Computed properties of CsTaCl6 (F-43m)

This crystal was derived from CsVCl6 (R-3m) by relaxing it anew from a structure of space group F-43m, then replacing V by Ta.

We optimised the atoms and lattice with plane-wave HSE06 in our DFT code, keeping the symmetry. For comparison we relaxed it with r2SCAN (our DFT code), the machine-learned potential PET-OMat-S and SCAN (VASP).

Computing times, on virtual CPUs of a shared AMD EPYC server
Method | k-points | One run
HSE06 (our DFT code) | 4×4×4 | 56 s on 2 CPUs
HSE06 (VASP) | 2×2×2 | not given
r2SCAN (our DFT code) | 4×4×4 | 24 s on 1 CPU
SCAN (VASP) | 4×4×4 | not given
MS-B86bl (VASP) | 4×4×4 | not given
RS-DDH (VASP) | 2×2×2 | not given
HSE06+BSE (VASP) | 5×5×5 | not given
PET-OMat-S | n/a | under 1 s on 1 CPU
One run is the wall time to compute the 8-atom cell from scratch, at fixed geometry with those k-points, plus any analysis of its bands, orbitals and charges, which differs between methods. One run of RS-DDH (VASP) leaves out the run for its permittivity. Semilocal runs correct the energies, forces and stresses of HSE06 (VASP) for a coarse k-mesh, and a single run's time leaves them out. The time of a method with +BSE in its name includes its semilocal bands and screening, but not the run whose gap it borrows.

The crystal is cubic, F-43m (No. 216), with a = 10.616 Å. Its sites are Cl 24g (0.0281, 1/4, 1/4); Ta 4c (1/4, 1/4, 1/4); Cs 4a (0, 0, 0). Ta has 6 Cl at 2.36 Å.

Property | HSE06 | r2SCAN | PET-OMat-S | SCAN
Band gap (eV) | 4.15 | 3.19 | n/a | 3.15
Formation energy (eV/atom) | −1.716 | −1.848 | −1.805 | −1.808
Volume per atom (Å³) | 37.39 | 34.81 | 37.85 | 33.30
Bulk modulus (GPa) | 4 | 6 | 4 | n/a
Harmonic-mean electron mass (m_e) | 2.209 | n/a | n/a | 1.912
Shear modulus (GPa) | 1 | 3 | 1 | n/a
Debye temperature from elasticity (K) | 70 | 92 | 65 | n/a
Highest TO phonon at Γ (cm⁻¹) | n/a | n/a | 359 | n/a

In HSE06 the gap is nearly direct; the valence edge is mainly Cl p; the conduction edge is mainly Ta d. MS-B86bl in the program VASP disagrees on the volume per atom, giving 43.96 Å³. Local-orbital LDA in the program SIESTA disagrees on the volume per atom, giving 27.61 Å³. Excitons were added by the Bethe-Salpeter equation (HSE06+BSE, in VASP), on r2SCAN bands moved rigidly to the gap of HSE06. In tests, such excitons' binding energies lay 10 to 90% above those of published calculations. The ions are held still. In a polar crystal their screening weakens the real binding, at times severalfold if it is well under 1 eV. HSE06's gap is often 1 to 3 eV too narrow in a wide-gap crystal, and about 1 eV in a thin film, which puts the excitons too low by as much, and an index up to 15% too high. In HSE06+BSE, the lowest direct exciton's binding energy is 2.59 eV and the lowest bright exciton's energy is 2.29 eV. The binding energy counts from the smallest direct gap, and that exciton is dark or weak.

At 0 K, PBEsol in our DFT code finds no imaginary vibration at the zone centre.